Relaxed structures: Fe2PdPt3Ni2

In Fe2PdPt3Ni2, every Pd atom was replaced by Mn, Cu or Ir. Each began in the structure of Fe2PdPt3Ni2, and the atoms and the lattice relaxed within its symmetry.

Fe2PdPt3Ni2 (Pmmm), spin-polarized, relaxed in PBEsol (GPAW):
{"group": "Pmmm", "cell": {"a": 3.804, "b": 3.811, "c": 7.279}, "sites": [["Fe", "2q", 0, 0, 0.2509], ["Ni", "2t", 0.5, 0.5, 0.2499], ["Pd", "1g", 0, 0.5, 0.5], ["Pt", "1b", 0.5, 0, 0], ["Pt", "1d", 0.5, 0, 0.5], ["Pt", "1e", 0, 0.5, 0]]}

Fe2CuPt3Ni2 (Pmmm), spin-polarized, not the ground state, relaxed in PBEsol (GPAW):
{"group": "Pmmm", "cell": {"a": 3.724, "b": 3.764, "c": 7.312}, "sites": [["Cu", "1g", 0, 0.5, 0.5], ["Fe", "2q", 0, 0, 0.2538], ["Ni", "2t", 0.5, 0.5, 0.2527], ["Pt", "1b", 0.5, 0, 0], ["Pt", "1d", 0.5, 0, 0.5], ["Pt", "1e", 0, 0.5, 0]]}
